Relaxed structures: In6PAsSb4

In In6PAsSb4, one Sb atom in 8 (site 3 of 4) was replaced by Sn or Te. All runs used one cell of 24 atoms, in which the atoms and the lattice relaxed.

In6PAsSb4 (P1), relaxed in r2SCAN (VASP):
24
Lattice="0.0017 -4.4895 7.4069 -0.003 -4.4895 -7.4069 11.6811 2.2464 0.0037" pbc="T T T"
Sb 2.639 -4.489 -4.723
P 6.462 -2.244 -4.699
In 5.351 -4.489 -3.866
In 8.893 -2.245 -3.878
In 1.293 -2.245 -3.671
Sb 9.063 -2.242 -1.051
As 1.315 -6.734 -1.017
Sb 5.205 -4.488 -1.007
As 1.316 -2.244 -1.017
Sb 5.206 0.001 -1.007
In 2.506 -4.489 -0.16
In 10.498 -4.487 -0.166
In 2.507 0 -0.16
In 10.499 0.003 -0.166
In 6.49 -6.733 0.124
In 6.491 -2.244 0.124
Sb 2.641 -4.489 2.684
Sb 10.355 -4.49 2.656
P 6.464 -2.244 2.708
Sb 10.355 0 2.656
In 5.353 -4.489 3.541
In 8.896 -2.245 3.529
In 1.295 -2.245 3.736
Sb 9.065 -2.242 6.356

In6PAsSb4 (P1), relaxed in PBEsol (VASP):
24
Lattice="0.0019 -4.4664 7.3658 -0.0042 -4.4665 -7.3658 11.6224 2.2361 0.0049" pbc="T T T"
Sb 2.627 -4.466 -4.698
P 6.424 -2.233 -4.668
In 8.845 -2.234 -3.858
In 5.324 -4.466 -3.844
In 1.287 -2.232 -3.654
As 1.31 -6.698 -1.011
Sb 5.182 -4.465 -1
As 1.311 -2.232 -1.011
Sb 9.012 -2.228 -1.044
Sb 5.183 0.002 -1
In 2.497 -4.466 -0.161
In 10.443 -4.461 -0.166
In 2.498 0.001 -0.161
In 10.444 0.005 -0.166
In 6.456 -6.698 0.129
In 6.457 -2.232 0.129
Sb 10.303 -4.467 2.643
Sb 10.304 -0.001 2.643
Sb 2.63 -4.466 2.668
P 6.427 -2.233 2.697
In 5.327 -4.466 3.522
In 8.848 -2.234 3.508
In 1.29 -2.232 3.712
Sb 9.015 -2.228 6.322

In6PAsSb4 (P1), relaxed in N12 (VASP):
24
Lattice="0.0029 -4.465 7.3631 -0.0045 -4.465 -7.3631 11.6256 2.2345 0.0059" pbc="T T T"
Sb 2.631 -4.464 -4.697
P 6.429 -2.232 -4.666
In 8.841 -2.232 -3.857
In 5.332 -4.464 -3.846
In 1.288 -2.231 -3.652
As 1.306 -6.698 -1.013
Sb 5.186 -4.465 -0.996
As 1.307 -2.233 -1.013
Sb 9.014 -2.229 -1.042
Sb 5.187 0.001 -0.996
In 2.496 -4.465 -0.166
In 10.446 -4.461 -0.166
In 2.497 0 -0.166
In 10.447 0.004 -0.166
In 6.459 -6.697 0.138
In 6.46 -2.232 0.138
Sb 10.304 -4.465 2.644
Sb 10.305 0 2.644
Sb 2.634 -4.464 2.666
P 6.433 -2.232 2.698
In 5.336 -4.464 3.517
In 8.845 -2.232 3.506
In 1.292 -2.231 3.711
Sb 9.017 -2.229 6.321

Sn substituting for Sb (site 3 of 4) in In6PAsSb4 (P1), 1 in 8, relaxed in r2SCAN (VASP):
24
Lattice="-0.0041 -4.4158 7.4476 0.0014 -4.4158 -7.4475 11.7759 2.2112 -0.0044" pbc="T T T"
Sn 2.726 -4.416 -4.797
P 6.559 -2.21 -4.734
In 5.37 -4.411 -3.902
In 8.978 -2.197 -3.906
In 1.303 -2.269 -3.667
Sb 9.1 -2.202 -1.072
Sb 5.216 0.003 -1.054
As 1.297 -6.628 -1.036
Sb 5.237 -4.414 -1.026
As 1.298 -2.201 -1.03
In 2.528 -4.416 -0.163
In 10.588 -4.404 -0.162
In 10.59 -0.003 -0.155
In 2.522 0.002 -0.128
In 6.532 -6.631 0.132
In 6.533 -2.196 0.13
Sb 2.674 -4.417 2.696
Sb 10.475 -4.4 2.661
P 6.545 -2.203 2.712
Sb 10.458 -0.016 2.668
In 5.411 -4.416 3.54
In 8.949 -2.217 3.567
In 1.291 -2.147 3.773
Sb 9.103 -2.205 6.392

Sn substituting for Sb (site 3 of 4) in In6PAsSb4 (P1), 1 in 8, relaxed in PBEsol (VASP):
24
Lattice="-0.0054 -4.3906 7.4073 0.0023 -4.3913 -7.4077 11.7307 2.1993 -0.006" pbc="T T T"
Sn 2.726 -4.391 -4.775
P 6.534 -2.197 -4.704
In 5.358 -4.385 -3.881
In 8.944 -2.184 -3.891
In 1.304 -2.258 -3.654
Sb 9.056 -2.188 -1.068
As 1.29 -6.59 -1.031
Sb 5.214 -4.389 -1.022
As 1.292 -2.189 -1.024
Sb 5.194 0.003 -1.047
In 2.519 -4.392 -0.161
In 10.546 -4.378 -0.166
In 10.547 -0.003 -0.158
In 2.514 0.002 -0.137
In 6.503 -6.594 0.136
In 6.505 -2.185 0.133
Sb 10.44 -4.372 2.646
Sb 2.667 -4.39 2.683
P 6.516 -2.19 2.702
Sb 10.419 -0.018 2.654
In 5.39 -4.391 3.519
In 8.91 -2.207 3.546
In 1.288 -2.131 3.745
Sb 9.059 -2.191 6.36

Sn substituting for Sb (site 3 of 4) in In6PAsSb4 (P1), 1 in 8, relaxed in N12 (VASP):
24
Lattice="-0.0058 -4.3975 7.4084 0.0033 -4.3982 -7.4088 11.7403 2.2019 -0.0071" pbc="T T T"
Sn 2.727 -4.398 -4.778
P 6.542 -2.197 -4.707
In 5.377 -4.392 -3.891
In 8.943 -2.188 -3.892
In 1.293 -2.252 -3.651
Sb 9.068 -2.194 -1.066
As 1.29 -6.6 -1.028
Sb 5.225 -4.397 -1.02
As 1.29 -2.195 -1.024
Sb 5.208 0.001 -1.042
In 2.523 -4.399 -0.168
In 10.555 -4.387 -0.167
In 2.516 0.001 -0.153
In 10.555 -0.003 -0.16
In 6.512 -6.602 0.142
In 6.514 -2.192 0.141
Sb 10.436 -4.38 2.646
Sb 2.674 -4.396 2.683
P 6.524 -2.196 2.701
Sb 10.417 -0.017 2.653
In 5.407 -4.398 3.517
In 8.91 -2.209 3.543
In 1.278 -2.142 3.752
Sb 9.07 -2.196 6.36

Te substituting for Sb (site 3 of 4) in In6PAsSb4 (P1), 1 in 8, relaxed in r2SCAN (VASP):
24
Lattice="0.0039 -4.5724 7.3684 -0.0048 -4.5724 -7.3686 11.6538 2.2874 0.0069" pbc="T T T"
Te 2.624 -4.574 -4.671
P 6.415 -2.268 -4.667
In 8.853 -2.285 -3.854
In 5.496 -4.574 -3.835
In 1.235 -2.2 -3.637
As 1.321 -6.841 -0.982
Sb 5.195 -4.57 -0.985
As 1.319 -2.303 -0.984
Sb 9.053 -2.285 -1.03
Sb 5.235 -0.001 -0.952
In 2.495 -0.001 -0.285
In 2.488 -4.57 -0.175
In 10.451 -4.574 -0.195
In 10.449 0.006 -0.193
In 6.47 -6.84 0.122
In 6.469 -2.303 0.128
Sb 10.289 -4.588 2.633
Sb 10.29 0.016 2.634
Sb 2.674 -4.571 2.679
P 6.432 -2.305 2.707
In 5.408 -4.571 3.547
In 8.883 -2.287 3.492
In 1.238 -2.372 3.735
Sb 9.057 -2.283 6.322

Te substituting for Sb (site 3 of 4) in In6PAsSb4 (P1), 1 in 8, relaxed in PBEsol (VASP):
24
Lattice="0.0048 -4.5503 7.3205 -0.0061 -4.5501 -7.3205 11.5876 2.2767 0.0086" pbc="T T T"
Te 2.611 -4.552 -4.64
P 6.368 -2.257 -4.632
In 5.457 -4.552 -3.813
In 8.795 -2.277 -3.829
In 1.229 -2.192 -3.617
As 1.318 -6.807 -0.97
Sb 5.169 -4.547 -0.979
As 1.316 -2.291 -0.974
Sb 9 -2.273 -1.02
Sb 5.213 -0.001 -0.94
In 2.486 0 -0.28
In 10.39 -4.552 -0.196
In 2.478 -4.547 -0.174
In 10.388 0.009 -0.196
In 6.434 -6.804 0.124
In 6.433 -2.294 0.132
Sb 10.226 -4.569 2.618
Sb 10.231 0.018 2.616
Sb 2.664 -4.549 2.662
P 6.389 -2.294 2.695
In 5.377 -4.549 3.53
In 8.831 -2.273 3.464
In 1.234 -2.359 3.708
Sb 9.003 -2.27 6.279

Te substituting for Sb (site 3 of 4) in In6PAsSb4 (P1), 1 in 8, relaxed in N12 (VASP):
24
Lattice="0.0081 -4.5419 7.3259 -0.0092 -4.5418 -7.3259 11.6146 2.2724 0.0137" pbc="T T T"
Te 2.619 -4.543 -4.644
P 6.393 -2.255 -4.628
In 5.473 -4.543 -3.808
In 8.812 -2.271 -3.828
In 1.227 -2.19 -3.62
As 1.312 -6.795 -0.978
Sb 5.186 -4.54 -0.966
As 1.311 -2.288 -0.979
Sb 9.017 -2.269 -1.016
Sb 5.223 0 -0.943
In 2.491 0 -0.287
In 2.485 -4.54 -0.182
In 10.414 -4.543 -0.192
In 10.414 0.007 -0.191
In 6.451 -6.798 0.14
In 6.45 -2.284 0.144
Sb 10.252 -4.557 2.625
Sb 10.255 0.015 2.624
Sb 2.671 -4.541 2.661
P 6.414 -2.287 2.7
In 5.393 -4.54 3.523
In 8.845 -2.27 3.473
In 1.235 -2.353 3.709
Sb 9.024 -2.267 6.292
